Relaxed structures: Mg6S4TeSe

The amount of Ag in Mg6S4TeSe was varied, by putting it in place of one Mg atom (next to 4 S) in cells of 36 and 12 atoms. In each cell the atoms and the lattice relaxed.

Ag substituting for Mg (next to 4 S) in Mg6S4TeSe (P3), 5.56% Ag, spin-polarized, relaxed in PBEsol (VASP):
{"group": "R3", "cell": {"a": 12.483, "c": 19.703}, "sites": [["Ag", "3a", 0, 0, 0.9994], ["Mg", "3a", 0, 0, 0.3316], ["Mg", "3a", 0, 0, 0.6662], ["Mg", "9b", 0, 0.3321, 0.3512], ["Mg", "9b", 0.0005, 0.6678, 0.672], ["Mg", "9b", 0.2069, 0.1146, 0.1606], ["Mg", "9b", 0.2076, 0.1145, 0.4957], ["Mg", "9b", 0.2087, 0.115, 0.83], ["S", "3a", 0, 0, 0.2069], ["S", "3a", 0, 0, 0.5412], ["S", "3a", 0, 0, 0.8735], ["S", "9b", 0.2171, 0.1125, 0.372], ["S", "9b", 0.2179, 0.1115, 0.7058], ["S", "9b", 0.22, 0.7768, 0.7043], ["Se", "9b", 0.0003, 0.6677, 0.2075], ["Te", "9b", 0.0002, 0.3324, 0.2073]]}

Ag substituting for Mg (next to 4 S) in Mg6S4TeSe (P3), 16.7% Ag, relaxed in PBEsol (VASP):
12
Lattice="0 0 6.7123 3.569 -6.1817 0 3.569 6.1817 0" pbc="T T T"
Ag 0 0 0.041
Se 3.569 -2.061 2.503
S 0 0 2.526
Te 3.569 2.061 2.503
Mg 2.593 -4.197 3.488
Mg 5.907 -1.837 3.488
Mg 2.206 -0.147 3.488
S 2.417 -4.117 5.904
S 5.926 -2.03 5.904
S 2.365 -0.035 5.904
Mg 3.569 2.061 6.378
Mg 3.569 -2.061 6.62
